Crystal record: W2MoSi (P42/mmc)

This crystal was built from V2MoSi (P42/mmc) by replacing V by W.

The geometry is from r2SCAN (our DFT code, 500 eV cutoff) under symmetry constraints. Values from PBEsol (our DFT code) follow a separate relaxation.

Computing times, on virtual CPUs of a shared AMD EPYC server
Method | k-points | One run
r2SCAN (our DFT code) | 8×8×8 | 63 s on 1 CPU
PBEsol (our DFT code) | 8×8×8 | 43 s on 1 CPU
LAK (VASP) | 8×8×8 | not given
HSE06 (our DFT code) | 7×7×7 | 59 s on 6 CPUs
PBEsol+DMFT (w2dynamics) | 8×8×8 | not given
One run is the wall time to compute the 8-atom cell from scratch, at fixed geometry with those k-points, plus any analysis of its bands, orbitals and charges, which differs between methods. DMFT's k-points and times are for primitive cells, which can have fewer atoms, and one run covers its bands and all the iterations of its loop.

The resistivity is only the part that phonons cause in a perfect, ordered crystal, by the Boltzmann equation with harmonic phonons and no thermal expansion. In tests, half of 74 compounds measured 1.1 to 2 times r2SCAN's value, or 1.2 to 2.1 times PBEsol's, in part from their defects. A quarter measured more, carbides often several times as much, and a few about a third less than was computed. Spin-orbit coupling is left out, and can matter with W: in tests with Ta, W, Re, Ir and Pt, leaving it out put the resistivity 4 to 36% low. The mean over directions is the inverse of the mean conductivity, and is near a polycrystal's value.

data_W2MoSi
_symmetry_space_group_name_H-M 'P42/mmc'
_symmetry_Int_Tables_number 131
_cell_length_a 4.926
_cell_length_b 4.926
_cell_length_c 4.863
_cell_angle_alpha 90
_cell_angle_beta 90
_cell_angle_gamma 90
loop_
_atom_site_label
_atom_site_fract_x
_atom_site_fract_y
_atom_site_fract_z
Si1 0 0.5 0
W1 0.25 0 0
Mo1 0.5 0.5 0.25

Formation energy (eV/atom): r2SCAN gives −0.147, PBEsol gives −0.196
Volume per atom (Å³): r2SCAN gives 14.75, PBEsol gives 14.59
Resistivity from phonons at 300 K (mean over directions), in μΩ cm: r2SCAN gives 13.8, PBEsol gives 13.6
Bulk modulus (GPa): PBEsol gives 287

It has no band gap in r2SCAN, and the states at the Fermi level are mainly W d and Mo d. It has none in HSE06 either. Dynamical mean-field theory (PBEsol+DMFT in w2dynamics; U = 3.2 eV and J = 0.53 eV on Mo d) describes the paramagnet at 600 K. Such results depend on U and J. The paramagnet is a Fermi liquid. It has a mass enhancement of 1.0 and no large unscreened d moment.

At 0 K, r2SCAN finds no imaginary vibration in a supercell of 216 atoms.